Mn3Fe3SnGe (P3m1)

Mn3Fe3SnGe was built from Mn3Fe3Ge2 (P-6m2) by making a 2 + 2 superlattice of Ge and Sn (0001) planes.

The geometry is from PBEsol (VASP, 500 eV cutoff) under symmetry constraints. Values from the machine-learned potential MACE-MPA-0 follow a separate relaxation.

Computing times, on virtual CPUs of a shared server
Method | k-points | One run
PBEsol (VASP) | 7×7×4 | 3.2 min on 16 CPUs
MACE-MPA-0 | n/a | under 1 s on 1 CPU
One run is the wall time to compute the 16-atom cell from scratch, at fixed geometry with those k-points, plus any analysis of its bands, orbitals and charges, which differs between methods.

The density of states is a broadened average over interpolated bands, and can be 20% or more from the value at the Fermi level itself. The formation energy's elemental references include antiferromagnetic fcc Mn. The spins were started parallel, and another order may lie lower.

data_Mn3Fe3SnGe
_symmetry_space_group_name_H-M 'P3m1'
_symmetry_Int_Tables_number 156
_cell_length_a 5.241
_cell_length_b 5.241
_cell_length_c 8.287
_cell_angle_alpha 90
_cell_angle_beta 90
_cell_angle_gamma 120
loop_
_atom_site_label
_atom_site_fract_x
_atom_site_fract_y
_atom_site_fract_z
Mn1 0.5091 0.0182 0.9933
Mn2 0.5124 0.0248 0.5087
Fe1 0.3586 0.1793 0.2421
Fe2 0.3516 0.1758 0.7561
Sn1 0.3333 0.6667 0.254
Ge1 0.3333 0.6667 0.7482
Ge2 0 0 0.0007
Sn2 0 0 0.4966

At 0 K, MACE-MPA-0 finds no imaginary vibration in a supercell of 64 atoms.

Property | PBEsol | MACE-MPA-0
Formation energy (eV/atom) | −0.002 | 0.026
Spin moment per atom (μB) | 1.34 | n/a
Volume per atom (Å³) | 12.32 | 13.12
Bulk modulus (GPa) | n/a | 90
Density of states within 0.4 eV of E_F (states/eV per atom) | 0.93 | n/a

It has no band gap in PBEsol, and the states at the Fermi level are mainly Fe d and Mn d. In GPAW, PBEsol converged to another spin state.